Monoclinic Pd8Ag5Au from first principles

This crystal was built from Pd4Au3 (Immm) by replacing 83.3% of the Au by Ag in an ordered pattern.

Method
Structure relaxed by r2SCAN in the program VASP. Relaxed separately: PBEsol (VASP) and the machine-learned potential PET-OMAD-S.

Computing times, on virtual CPUs of a shared Intel Xeon server
Method | k-points | One run
r2SCAN (VASP) | 6×6×6 | 3.2 min on 8 CPUs
PBEsol (VASP) | 6×6×6 | 4 min on 4 CPUs
PET-OMAD-S | n/a | under 1 s on 1 CPU
One run is the wall time to compute the 14-atom cell from scratch, at fixed geometry with those k-points, plus any analysis of its bands, orbitals and charges, which differs between methods.

The density of states is a broadened average over interpolated bands, and can be 20% or more from the value at the Fermi level itself.

Properties
Formation energy (eV/atom): r2SCAN gives −0.064, PBEsol gives −0.038, PET-OMAD-S gives −0.024
Volume per atom (Å³): r2SCAN gives 15.92, PBEsol gives 15.39, PET-OMAD-S gives 15.40
Bulk modulus (GPa): PET-OMAD-S gives 154
Density of states within 0.4 eV of E_F (states/eV per atom): r2SCAN gives 0.84, PBEsol gives 0.95

It has no band gap in r2SCAN, and the states at the Fermi level are mainly Pd d.

Stability
At 0 K, PET-OMAD-S finds no imaginary vibration in a supercell of 56 atoms. Its r2SCAN energy of mixing from Pd4Au3 and Pd4Ag3 in the Immm structure is −5 meV/atom.

Structure
data_Pd8Ag5Au
_symmetry_space_group_name_H-M 'C2/m'
_symmetry_Int_Tables_number 12
_cell_length_a 4.904
_cell_length_b 19.782
_cell_length_c 4.905
_cell_angle_alpha 90
_cell_angle_beta 110.45
_cell_angle_gamma 90
loop_
_atom_site_label
_atom_site_fract_x
_atom_site_fract_y
_atom_site_fract_z
Pd1 0 0.2152 0.5
Pd2 0 0.285 0
Pd3 0 0.0716 0.5
Pd4 0 0.4284 0
Ag1 0 0 0
Au1 0 0.5 0.5
Ag2 0 0.3563 0.5
Ag3 0 0.1441 0